Nb3VC2N2 (P-6m2)

The starting structure is that of NbN (P6_3mc), with 1/4 of the Nb replaced by V and 1/2 of the N replaced by C in one ordered arrangement.

How was it computed?
We optimised the atoms and lattice with plane-wave PBE in Quantum ESPRESSO, keeping the symmetry. For comparison we relaxed it with the machine-learned potential PET-MAD-S 1.6.

Computing times, on virtual CPUs of a shared server
Method | k-points | One run
PBE (Quantum ESPRESSO) | 11×11×4 | 1.9 min on 2 CPUs
PET-MAD-S 1.6 | n/a | under 1 s on 1 CPU
One run is the wall time to compute the 8-atom cell from scratch, at fixed geometry with those k-points, plus any analysis of its bands, orbitals and charges, which differs between methods.

The density of states is a broadened average over interpolated bands, and can be 20% or more from the value at the Fermi level itself. The formation energy's elemental references include diamond-cubic C.

Where are the atoms?
The crystal is hexagonal (P-6m2). Its primitive cell in fractional coordinates:
a, b, c = 3.638, 3.638, 8.61 Å; α, β, γ = 90°, 90°, 120°
C 0 0 0.4794
C 0 0 0.9631
N 0.6667 0.3333 0.2212
N 0.6667 0.3333 0.7212
V 0 0 0.7212
Nb 0.6667 0.3333 0.9629
Nb 0 0 0.2212
Nb 0.6667 0.3333 0.4796

What is known of its stability?
At 0 K, PET-MAD-S 1.6 finds no imaginary vibration in a supercell of 32 atoms.

What does the calculation predict?
Property | Method and value
Formation energy (eV/atom) | PBE gives −0.715, PET-MAD-S 1.6 gives −0.825
Volume per atom (Å³) | PBE gives 12.33, PET-MAD-S 1.6 gives 12.29
Bulk modulus (GPa) | PET-MAD-S 1.6 gives 221
Density of states at E_F (states/eV per atom) | PBE gives 0.50

It has no band gap in PBE, and the states at the Fermi level are mainly Nb d and V d.